Magnetic moments of NbNiAs (Pnma)

The starting structure is Materials Project mp-1103243.

VASP relaxed the atoms and the lattice in PBE, with PBE PAW potentials (Ni_pv, As, Nb_pv), a 520 eV cutoff, Gaussian smearing of 0.1 eV and 4×7×4 k-points along the computed cell's own vectors. The spins are collinear and spin–orbit coupling is left out, so no moment has an orbital part. An atom's moment is the part within a sphere round it, so the atoms' moments needn't add up to the cell's.

Computing times, on virtual CPUs of a shared Intel Xeon server
Method | k-points | Work | Runs | Total CPU time
PBE (VASP) | 4×7×4 | 1 cell of 12 atoms, relaxed | 6 | 3.6 h
A total includes any relaxation, mostly from another method's geometry, and further runs for band edges, spin states, other properties or references, whose cells and meshes can differ.

The PBE formation energy is against the pure elements, each relaxed by the same method, and has no fitted corrections. In a test on known compounds, such values lay typically 0.05 eV per atom from measured enthalpies, and over 0.18 in one case of ten. It doesn't show whether the crystal is stable against other compounds.

The crystal is orthorhombic, Pnma (No. 62), with a = 6.334 Å, b = 3.736 Å, c = 7.308 Å. These and the sites are of the conventional cell, and the computed one has 12 atoms.

Element | Site | Position | Spin moment in PBE (μB)
Ni | 4c | 0.1596, 1/4, 0.5734 | 0.00
As | 4c | 0.2127, 3/4, 0.3810 | 0.00
Nb | 4c | 0.0177, 1/4, 0.1652 | 0.00

Property | Method and value
Net spin moment of the 12-atom cell | PBE gives 0.00 μB
Formation energy | PBE gives −0.529 eV/atom
Volume | PBE gives 14.41 Å³ per atom

In PBE the state given has no atom with a moment of 0.1 μB or more, and no gap or one of under 0.1 eV. Its spins started with sizes of 1.5 μB on Ni. The crystal was first relaxed from a start with parallel spins, and two other patterns of signs were then tried at that geometry. Both ended with much the same moments as the first. An order that wasn't tried may lie lower. The relaxation kept the symmetry of the atoms and their starting spins. Any distortions of under 0.02 Å were then averaged out.